Relaxed structures: HgSe

Sheets with different numbers of (100) layers were taken from layered HgSe, stacked as in the bulk. Each sheet stands free in vacuum, and its atoms and in-plane lattice relaxed.

HgSe (Pnma), relaxed in HSE06+D3 (VASP):
{"group": "Pnma", "cell": {"a": 8.666, "b": 4.191, "c": 6.406}, "sites": [["Hg", "4c", 0.2132, 0.25, 0.0619], ["Se", "4c", 0.0991, 0.75, 0.2522]]}

HgSe (Pnma), relaxed in rVV10 (our DFT code):
{"group": "Pnma", "cell": {"a": 8.472, "b": 4.257, "c": 6.41}, "sites": [["Hg", "4c", 0.2106, 0.25, 0.0762], ["Se", "4c", 0.0822, 0.75, 0.2699]]}

A sheet of HgSe (Pnma), 1 layer, relaxed in HSE06+D3 (VASP):
4
Lattice="4.2073 0 0 0 6.1821 0 0 0 15.8461" pbc="T T F"
Se 1.052 4.511 6.566
Hg 3.155 5.692 7.572
Hg 1.052 2.601 8.274
Se 3.155 1.42 9.28

A sheet of HgSe (Pnma), 1 layer, relaxed in rVV10 (our DFT code):
4
Lattice="4.2627 0 0 0 5.8692 0 0 0 15.8461" pbc="T T F"
Se 1.066 4.262 6.39
Hg 3.197 5.425 7.526
Hg 1.066 2.49 8.32
Se 3.197 1.327 9.456

A sheet of HgSe (Pnma), 1 layer, relaxed in r2SCAN+D3(BJ) (our DFT code) (doubtful: it relaxed to a cell whose proportions differ from the given one's by over 8%):
4
Lattice="4.1908 0 0 0 5.6798 0 0 0 15.8461" pbc="T T F"
Se 1.048 4.129 6.414
Hg 3.143 5.245 7.53
Hg 1.048 2.405 8.316
Se 3.143 1.289 9.432

A sheet of HgSe (Pnma), 2 layers, relaxed in HSE06+D3 (VASP):
8
Lattice="4.2022 0 0 0 6.3232 0 0 0 20.0803" pbc="T T F"
Se 1.051 4.764 6.475
Hg 3.152 5.92 7.506
Hg 1.051 2.847 8.172
Se 3.152 1.594 9.117
Se 1.051 4.729 10.963
Hg 3.152 3.476 11.908
Hg 1.051 0.403 12.574
Se 3.152 1.559 13.605

A sheet of HgSe (Pnma), 2 layers, relaxed in rVV10 (our DFT code):
8
Lattice="4.2704 0 0 0 6.1756 0 0 0 20.0803" pbc="T T F"
Se 1.068 4.518 6.35
Hg 3.203 5.677 7.474
Hg 1.068 2.683 8.225
Se 3.203 1.42 9.271
Se 1.068 4.755 10.809
Hg 3.203 3.492 11.855
Hg 1.068 0.498 12.606
Se 3.203 1.657 13.73

A sheet of HgSe (Pnma), 2 layers, relaxed in r2SCAN+D3(BJ) (our DFT code):
8
Lattice="4.1875 0 0 0 6.1005 0 0 0 20.0803" pbc="T T F"
Se 1.047 4.52 6.426
Hg 3.141 5.645 7.525
Hg 1.047 2.696 8.227
Se 3.141 1.46 9.237
Se 1.047 4.64 10.844
Hg 3.141 3.404 11.853
Hg 1.047 0.455 12.555
Se 3.141 1.58 13.654

A sheet of HgSe (Pnma), 3 layers, relaxed in HSE06+D3 (VASP):
12
Lattice="4.199 0 0 0 6.3594 0 0 0 24.3145" pbc="T T F"
Se 1.05 4.718 6.463
Hg 3.149 5.878 7.494
Hg 1.05 2.784 8.142
Se 3.149 1.531 9.09
Se 1.05 4.756 10.845
Hg 3.149 3.548 11.83
Hg 1.05 0.368 12.484
Se 3.149 1.576 13.469
Se 1.05 4.71 15.224
Hg 3.149 5.963 16.173
Hg 1.05 2.698 16.821
Se 3.149 1.538 17.851

A sheet of HgSe (Pnma), 3 layers, relaxed in rVV10 (our DFT code):
12
Lattice="4.2674 0 0 0 6.2785 0 0 0 24.3145" pbc="T T F"
Se 1.067 4.582 6.373
Hg 3.201 5.752 7.496
Hg 1.067 2.703 8.203
Se 3.201 1.435 9.25
Se 1.067 4.84 10.715
Hg 3.201 3.607 11.785
Hg 1.067 0.468 12.529
Se 3.201 1.701 13.599
Se 1.067 4.574 15.064
Hg 3.201 5.843 16.111
Hg 1.067 2.613 16.819
Se 3.201 1.443 17.942

A sheet of HgSe (Pnma), 3 layers, relaxed in r2SCAN+D3(BJ) (our DFT code):
12
Lattice="4.1814 0 0 0 6.1883 0 0 0 24.3145" pbc="T T F"
Se 1.045 4.56 6.442
Hg 3.136 5.698 7.54
Hg 1.045 2.7 8.205
Se 3.136 1.457 9.217
Se 1.045 4.688 10.77
Hg 3.136 3.487 11.812
Hg 1.045 0.393 12.503
Se 3.136 1.594 13.544
Se 1.045 4.551 15.098
Hg 3.136 5.794 16.109
Hg 1.045 2.604 16.774
Se 3.136 1.466 17.872
